Relaxed structures: SiC

A uniaxial stress strained SiC along [1-100]. Positive strain is tensile. The atoms and the rest of the lattice relaxed, so that the only stress is the imposed one.

SiC (P63mc), relaxed in SCAN+rVV10 (VASP):
{"group": "P6_3mc", "cell": {"a": 3.07, "c": 5.044}, "sites": [["C", "2b", "1/3", "2/3", 0.3804], ["Si", "2b", "1/3", "2/3", 0.0046]]}

SiC (P63mc), relaxed in rSCAN (VASP):
{"group": "P6_3mc", "cell": {"a": 3.07, "c": 5.039}, "sites": [["C", "2b", "1/3", "2/3", 0.3804], ["Si", "2b", "1/3", "2/3", 0.0046]]}

SiC (P63mc), -1.2% uniaxial strain along [1-100], relaxed in r2SCAN (VASP):
{"group": "Cmc2_1", "cell": {"a": 3.082, "b": 5.261, "c": 5.051}, "sites": [["C", "4a", 0, 0.3321, 0.6199], ["Si", "4a", 0, 0.3332, 0.9951]]}

SiC (P63mc), -1.2% uniaxial strain along [1-100], relaxed in LDA (GPAW):
{"group": "Cmc2_1", "cell": {"a": 3.071, "b": 5.241, "c": 5.032}, "sites": [["C", "4a", 0, 0.332, 0.62], ["Si", "4a", 0, 0.3332, 0.995]]}

SiC (P63mc), -1.2% uniaxial strain along [1-100], relaxed in SCAN+rVV10 (VASP):
{"group": "Cmc2_1", "cell": {"a": 3.078, "b": 5.254, "c": 5.048}, "sites": [["C", "4a", 0, 0.3321, 0.6199], ["Si", "4a", 0, 0.3332, 0.9951]]}

SiC (P63mc), -1.2% uniaxial strain along [1-100], relaxed in rSCAN (VASP):
{"group": "Cmc2_1", "cell": {"a": 3.077, "b": 5.253, "c": 5.043}, "sites": [["C", "4a", 0, 0.3321, 0.6199], ["Si", "4a", 0, 0.3332, 0.9951]]}

SiC (P63mc), +1.2% uniaxial strain along [1-100], relaxed in r2SCAN (VASP):
{"group": "Cmc2_1", "cell": {"a": 3.068, "b": 5.389, "c": 5.043}, "sites": [["C", "4a", 0, 0.3344, 0.1193], ["Si", "4a", 0, 0.3334, 0.4957]]}

SiC (P63mc), +1.2% uniaxial strain along [1-100], relaxed in LDA (GPAW):
{"group": "Cmc2_1", "cell": {"a": 3.055, "b": 5.368, "c": 5.021}, "sites": [["C", "4a", 0, 0.3345, 0.1193], ["Si", "4a", 0, 0.3335, 0.4957]]}

SiC (P63mc), +1.2% uniaxial strain along [1-100], relaxed in SCAN+rVV10 (VASP):
{"group": "Cmc2_1", "cell": {"a": 3.063, "b": 5.381, "c": 5.039}, "sites": [["C", "4a", 0, 0.3344, 0.1193], ["Si", "4a", 0, 0.3335, 0.4957]]}

SiC (P63mc), +1.2% uniaxial strain along [1-100], relaxed in rSCAN (VASP):
{"group": "Cmc2_1", "cell": {"a": 3.063, "b": 5.381, "c": 5.035}, "sites": [["C", "4a", 0, 0.3344, 0.1193], ["Si", "4a", 0, 0.3334, 0.4957]]}

SiC (P63mc), +2.4% uniaxial strain along [1-100], relaxed in r2SCAN (VASP):
{"group": "Cmc2_1", "cell": {"a": 3.062, "b": 5.453, "c": 5.039}, "sites": [["C", "4a", 0, 0.3354, 0.1191], ["Si", "4a", 0, 0.3334, 0.4959]]}

SiC (P63mc), +2.4% uniaxial strain along [1-100], relaxed in LDA (GPAW):
{"group": "Cmc2_1", "cell": {"a": 3.048, "b": 5.432, "c": 5.016}, "sites": [["C", "4a", 0, 0.3356, 0.119], ["Si", "4a", 0, 0.3336, 0.496]]}

SiC (P63mc), +2.4% uniaxial strain along [1-100], relaxed in SCAN+rVV10 (VASP):
{"group": "Cmc2_1", "cell": {"a": 3.057, "b": 5.445, "c": 5.035}, "sites": [["C", "4a", 0, 0.3352, 0.119], ["Si", "4a", 0, 0.3336, 0.496]]}

SiC (P63mc), +2.4% uniaxial strain along [1-100], relaxed in rSCAN (VASP):
{"group": "Cmc2_1", "cell": {"a": 3.057, "b": 5.445, "c": 5.03}, "sites": [["C", "4a", 0, 0.3354, 0.119], ["Si", "4a", 0, 0.3334, 0.496]]}

SiC (P63mc), +2.4% uniaxial strain along [1-100], other dimensions held, relaxed in r2SCAN (VASP):
{"group": "Cmc2_1", "cell": {"a": 3.074, "b": 5.453, "c": 5.047}, "sites": [["C", "4a", 0, 0.3351, 0.1191], ["Si", "4a", 0, 0.3334, 0.4959]]}

SiC (P63mc), +2.4% uniaxial strain along [1-100], other dimensions held, relaxed in LDA (GPAW):
{"group": "Cmc2_1", "cell": {"a": 3.062, "b": 5.432, "c": 5.027}, "sites": [["C", "4a", 0, 0.3352, 0.119], ["Si", "4a", 0, 0.3335, 0.496]]}

SiC (P63mc), +2.4% uniaxial strain along [1-100], other dimensions held, relaxed in SCAN+rVV10 (VASP):
{"group": "Cmc2_1", "cell": {"a": 3.07, "b": 5.445, "c": 5.044}, "sites": [["C", "4a", 0, 0.3349, 0.119], ["Si", "4a", 0, 0.3335, 0.496]]}

SiC (P63mc), +2.4% uniaxial strain along [1-100], other dimensions held, relaxed in rSCAN (VASP):
{"group": "Cmc2_1", "cell": {"a": 3.07, "b": 5.445, "c": 5.039}, "sites": [["C", "4a", 0, 0.3351, 0.119], ["Si", "4a", 0, 0.3334, 0.496]]}
